ZrFe4Pd (F-43m)

ZrFe4Pd was built from NbFe4Pd (F-43m) by replacing Nb by Zr.

Method
The geometry is from r2SCAN (our DFT code, 500 eV cutoff) under symmetry constraints. Single-point runs followed with PBEsol+SOC (VASP). Values from the hybrid HISS (our DFT code) and PBEsol (our DFT code) follow a separate relaxation.

Computing times, on virtual CPUs of a shared AMD EPYC server
Method | k-points | One run
r2SCAN (our DFT code) | 10×10×10 | 88 s on 1 CPU
PBEsol (our DFT code) | 10×10×10 | 81 s on 1 CPU
PBEsol+SOC (VASP) | 10×10×10 | not given
r2SCAN+rVV10 (our DFT code) | 10×10×10 | 48 s on 1 CPU
OFR2 (VASP) | 10×10×10 | not given
HISS (our DFT code) | 8×8×8 | 1.8 min on 12 CPUs
PBEsol+DMFT (w2dynamics) | 16×16×16 | not given
One run is the wall time to compute the 6-atom cell from scratch, at fixed geometry with those k-points, plus any analysis of its bands, orbitals and charges, which differs between methods. DMFT's k-points and times are for primitive cells, which can have fewer atoms, and one run covers its bands and all the iterations of its loop.

r2SCAN tends to overstate a metal's moments. HISS tends to make a metal's bands too wide and its moments too large, so a GGA is often nearer to measurement. HISS is a doubly range-separated hybrid on PBE, with exact exchange only at middle range. The density of states is a broadened average over interpolated bands, and can be 20% or more from the value at the Fermi level itself. Bulk ZrFe4Pd was computed with parallel spins. At its relaxed geometry under PBEsol, the lower of two antiparallel starts ends about 55 meV per magnetic atom higher, and no other order was tried. That test may not hold for r2SCAN, which finds much larger moments.

Structure
The crystal is cubic (F-43m). Its primitive cell in POSCAR format:
ZrFe4Pd
1.0
0 3.468 3.468
3.468 0 3.468
3.468 3.468 0
Fe Zr Pd
4 1 1
Direct
0.3751 0.8747 0.3751
0.3751 0.3751 0.8747
0.3751 0.3751 0.3751
0.8747 0.3751 0.3751
0 0 0
0.75 0.75 0.75

Properties
Property | r2SCAN | HISS | PBEsol | PBEsol+SOC
Formation energy (eV/atom) | −0.167 | n/a | −0.221 | n/a
Spin moment per atom (μB) | 1.60 | 1.70 | 1.28 | 1.43
Volume per atom (Å³) | 13.90 | 14.59 | 12.97 | n/a
Bulk modulus (GPa) | n/a | n/a | 179 | n/a
Density of states at E_F (states/eV per atom) | 0.76 | 0.36 | 0.99 | 1.01
Shear modulus (GPa) | n/a | n/a | 96 | n/a

It has no band gap in r2SCAN, and the states at the Fermi level are mainly Fe d. It has none in HISS either. Dynamical mean-field theory (PBEsol+DMFT in w2dynamics; U = 6.6 eV and J = 0.82 eV on Fe d; U = 5.1 eV and J = 0.7 eV on Pd d) describes the paramagnet at 600 K. Such results depend on U and J. The paramagnet is a metal whose quasiparticles are damped, so its mass enhancement is rough. It has a mass enhancement of 3.7 and unscreened d moments of up to 1.6 μB.

Stability
At 0 K, r2SCAN finds no imaginary vibration at the zone centre.